Relaxed structures: BiSb3Te6

In BiSb3Te6, one Te atom in 18 (site 3 of 6) was replaced by Cl, As or I. All runs used one cell of 30 atoms, in which the atoms and the lattice relaxed.

BiSb3Te6 (P1), relaxed in r2SCAN+D3(BJ):
30
Lattice="-0.8464 -4.2961 7.4096 -10.5112 2.1652 -0.0004 0.863 -8.62 -7.4238" pbc="T T T"
Sb -1.349 -8.621 -5.184
Te -6.244 -6.45 -4.471
Te 0.419 -10.769 -3.696
Te 0.414 -6.463 -3.692
Te -3.358 -8.614 -2.917
Te -3.364 -4.309 -2.912
Sb -8.19 -6.445 -2.264
Sb -8.196 -2.14 -2.26
Sb -1.885 -10.767 -1.477
Sb -1.891 -6.462 -1.472
Sb -1.897 -2.156 -1.468
Te -6.669 -8.598 -0.875
Te -6.674 -4.292 -0.871
Te -6.68 0.013 -0.866
Te -0.034 -8.611 -0.036
Te -0.04 -4.305 -0.031
Te -3.775 -10.765 0.818
Te -3.78 -6.459 0.823
Te -3.786 -2.154 0.828
Bi -8.704 -8.594 1.459
Bi -8.709 -4.288 1.464
Bi -8.715 0.017 1.469
Sb -2.201 -8.611 2.23
Sb -2.207 -4.306 2.235
Te -7.096 -6.441 2.943
Te -7.102 -2.136 2.948
Te -0.438 -6.454 3.723
Te -4.216 -4.3 4.502
Sb -9.047 -2.131 5.155
Te -0.892 -4.296 7.383

BiSb3Te6 (P1), relaxed in PBE+D3(BJ):
30
Lattice="-0.8436 -4.2863 7.3924 -10.1542 2.1656 0.0396 0.8643 -8.6099 -7.4117" pbc="T T T"
Sb -1.353 -8.608 -5.175
Te -5.881 -6.438 -4.421
Te 0.419 -10.752 -3.689
Te 0.412 -6.453 -3.682
Te -3.351 -8.604 -2.918
Te -3.358 -4.305 -2.911
Sb -7.872 -6.434 -2.216
Sb -7.879 -2.136 -2.209
Sb -1.843 -10.75 -1.48
Sb -1.85 -6.452 -1.474
Sb -1.857 -2.153 -1.468
Te -6.31 -8.579 -0.834
Te -6.316 -4.28 -0.828
Te -6.323 0.019 -0.821
Te -0.03 -8.598 -0.047
Te -0.037 -4.299 -0.041
Te -3.78 -10.748 0.806
Te -3.787 -6.45 0.812
Te -3.794 -2.151 0.819
Bi -8.335 -8.578 1.491
Bi -8.342 -4.28 1.497
Bi -8.348 0.019 1.504
Sb -2.204 -8.596 2.223
Sb -2.211 -4.297 2.23
Te -6.732 -6.426 2.978
Te -6.738 -2.127 2.984
Te -0.438 -6.441 3.717
Te -4.209 -4.292 4.488
Sb -8.729 -2.123 5.19
Te -0.888 -4.287 7.358

Cl substituting for Te (site 3 of 6) in BiSb3Te6 (P1), 1 in 18, relaxed in r2SCAN+D3(BJ):
30
Lattice="-0.8475 -4.3046 7.4519 -10.3944 2.1607 0.0104 0.854 -8.6287 -7.4625" pbc="T T T"
Cl -9.445 -6.466 -7.401
Sb -1.404 -8.64 -5.19
Te -6.12 -6.468 -4.458
Te 0.426 -6.481 -3.728
Te -3.256 -8.691 -2.964
Te -3.302 -4.258 -2.892
Sb -8.11 -6.461 -2.267
Sb -8.141 -2.157 -2.257
Sb -1.931 -10.816 -1.485
Sb -1.954 -2.146 -1.482
Sb -1.779 -6.433 -1.421
Te -6.557 -8.617 -0.885
Te -6.618 -4.302 -0.863
Te -6.587 -0.011 -0.873
Te -0.04 -8.656 -0.046
Te -0.056 -4.285 -0.033
Te -3.784 -10.771 0.833
Te -3.732 -6.473 0.809
Te -3.813 -2.157 0.835
Bi -8.68 -4.321 1.449
Bi -8.543 -8.622 1.49
Bi -8.571 0.044 1.497
Sb -2.168 -8.612 2.238
Sb -2.21 -4.303 2.266
Te -7.046 -6.488 2.935
Te -7.094 -2.111 2.973
Te -0.463 -6.455 3.743
Te -0.447 -2.157 3.743
Te -4.249 -4.31 4.487
Sb -8.932 -2.135 5.196

Cl substituting for Te (site 3 of 6) in BiSb3Te6 (P1), 1 in 18, relaxed in PBE+D3(BJ):
30
Lattice="-0.8461 -4.2981 7.4362 -10.0484 2.1497 0.0433 0.8462 -8.5995 -7.4382" pbc="T T T"
Cl -9.177 -6.444 -7.38
Sb -1.383 -8.611 -5.181
Te -5.763 -6.45 -4.401
Te 0.402 -10.751 -3.694
Te 0.42 -6.459 -3.705
Te -3.263 -8.657 -2.942
Te -3.306 -4.262 -2.893
Sb -7.793 -6.447 -2.212
Sb -7.826 -2.151 -2.208
Sb -1.876 -10.787 -1.472
Sb -1.911 -2.138 -1.475
Sb -1.769 -6.435 -1.436
Te -6.212 -8.596 -0.832
Te -6.268 -4.287 -0.807
Te -6.241 -0.005 -0.823
Te -0.035 -8.638 -0.047
Te -0.053 -4.266 -0.032
Te -3.784 -10.747 0.83
Te -3.75 -6.461 0.805
Te -3.815 -2.152 0.834
Bi -8.204 -8.614 1.519
Bi -8.331 -4.308 1.488
Bi -8.245 0.046 1.516
Sb -2.177 -8.594 2.238
Sb -2.217 -4.296 2.253
Te -6.695 -6.472 2.974
Te -6.748 -2.105 3.006
Te -0.465 -6.438 3.75
Te -4.242 -4.3 4.478
Sb -8.63 -2.141 5.227

As substituting for Te (site 3 of 6) in BiSb3Te6 (P1), 1 in 18, relaxed in r2SCAN+D3(BJ):
30
Lattice="-0.8488 -4.2579 7.348 -10.4359 2.1101 -0.009 0.82 -8.5459 -7.3687" pbc="T T T"
Sb -1.187 -8.542 -5.3
Te -6.219 -6.463 -4.468
Te 0.382 -10.69 -3.65
Te 0.378 -6.413 -3.644
Te -3.38 -8.587 -2.89
Te -3.375 -4.232 -2.869
Sb -8.112 -6.443 -2.251
Sb -8.131 -2.159 -2.254
Sb -2.016 -6.432 -1.512
Sb -1.867 -10.675 -1.436
Sb -1.714 -1.98 -1.364
Te -6.616 -8.592 -0.855
Te -6.573 -4.302 -0.861
Te -6.62 -0.037 -0.841
Te -0.064 -8.528 -0.035
Te -0.055 -4.293 -0.033
As -0.115 -0.009 -0.003
Te -3.798 -10.699 0.81
Te -3.857 -6.398 0.827
Te -3.759 -2.102 0.806
Bi -8.818 0.097 1.336
Bi -8.767 -8.629 1.365
Bi -8.593 -4.272 1.457
Sb -2.276 -8.553 2.232
Sb -2.264 -4.251 2.209
Te -7.068 -6.508 2.88
Te -7.1 -2.107 2.939
Te -10.868 -4.296 3.685
Te -4.214 -4.249 4.494
Sb -9.008 -2.152 5.123

As substituting for Te (site 3 of 6) in BiSb3Te6 (P1), 1 in 18, relaxed in PBE+D3(BJ):
30
Lattice="-0.8167 -4.2177 7.2898 -10.0407 2.1963 0.0527 0.8859 -8.6311 -7.3953" pbc="T T T"
Sb -1.186 -8.598 -5.279
Te -5.737 -6.433 -4.444
Te 0.455 -10.746 -3.717
Te 0.435 -6.457 -3.677
Te -3.244 -8.627 -2.967
Te -3.31 -4.237 -2.873
Sb -7.701 -6.414 -2.237
Sb -7.739 -2.123 -2.215
Sb -1.686 -10.784 -1.466
Sb -1.877 -6.45 -1.54
Sb -1.716 -1.998 -1.365
Te -6.156 -8.565 -0.89
Te -6.151 -4.245 -0.843
Te -6.221 0.046 -0.817
Te 0.015 -8.554 -0.105
Te -0.02 -4.293 -0.071
Te -3.721 -10.712 0.733
Te -3.794 -6.413 0.763
Te -3.777 -2.087 0.813
Bi -8.288 -8.614 1.33
Bi -8.343 0.145 1.41
Bi -8.172 -4.204 1.475
Sb -2.195 -8.549 2.16
Sb -2.216 -4.25 2.172
Te -6.612 -6.424 2.858
Te -6.7 -2.014 2.965
Te -0.41 -6.398 3.636
Te -4.173 -4.216 4.439
Sb -8.727 -2.059 5.195
As -0.893 -4.213 7.253

I substituting for Te (site 3 of 6) in BiSb3Te6 (P1), 1 in 18, relaxed in r2SCAN+D3(BJ):
30
Lattice="-0.8444 -4.3204 7.5023 -10.4256 2.1668 0.0018 0.8504 -8.6552 -7.5101" pbc="T T T"
Sb -1.489 -8.663 -5.162
Te -6.161 -6.483 -4.486
Te 0.414 -10.819 -3.745
Te -9.999 -4.332 -3.748
Te -3.376 -8.633 -2.962
Te -3.344 -4.343 -2.949
Sb -8.168 -6.486 -2.294
Sb -8.163 -2.165 -2.27
Sb -2.021 -10.775 -1.54
Sb -2.007 -2.224 -1.534
Sb -1.79 -6.45 -1.425
Te -6.59 -8.627 -0.896
Te -6.662 -4.325 -0.886
Te -6.598 -0.017 -0.886
Te -0.036 -8.677 -0.035
Te -0.048 -4.306 -0.031
Te -3.793 -10.797 0.844
Te -3.717 -6.485 0.832
Te -3.801 -2.183 0.843
Bi -8.71 -4.343 1.449
Bi -8.517 -8.583 1.546
Bi -8.508 -0.034 1.556
Sb -2.171 -8.642 2.254
Sb -2.175 -4.318 2.29
Te -7.035 -6.455 2.993
Te -6.996 -2.19 2.967
Te -0.455 -6.478 3.769
Te -4.231 -4.329 4.518
Sb -8.858 -2.147 5.168
I -0.855 -4.319 7.477

I substituting for Te (site 3 of 6) in BiSb3Te6 (P1), 1 in 18, relaxed in PBE+D3(BJ):
30
Lattice="-0.8509 -4.3191 7.4492 -10.0684 2.1814 0.0599 0.8707 -8.677 -7.4695" pbc="T T T"
Sb -1.449 -8.679 -5.141
Te -5.79 -6.489 -4.424
Te 0.422 -10.836 -3.722
Te 0.424 -6.509 -3.723
Te -3.365 -8.643 -2.926
Te -3.344 -4.361 -2.938
Sb -7.818 -6.484 -2.22
Sb -7.827 -2.158 -2.198
Sb -1.928 -10.779 -1.536
Sb -1.939 -2.239 -1.536
Sb -1.776 -6.474 -1.443
Te -6.23 -8.633 -0.83
Te -6.28 -4.321 -0.819
Te -6.242 -0.001 -0.812
Te -0.027 -8.687 -0.052
Te -0.035 -4.313 -0.041
Te -3.785 -10.814 0.818
Te -3.741 -6.493 0.816
Te -3.796 -2.183 0.827
Bi -8.326 -4.335 1.496
Bi -8.167 -8.578 1.583
Bi -8.187 -0.034 1.591
Sb -2.181 -8.654 2.23
Sb -2.196 -4.327 2.26
Te -6.655 -6.445 3.026
Te -6.628 -2.181 2.997
Te -0.45 -6.485 3.747
Te -4.212 -4.326 4.507
Sb -8.552 -2.143 5.187
I -0.871 -4.318 7.42
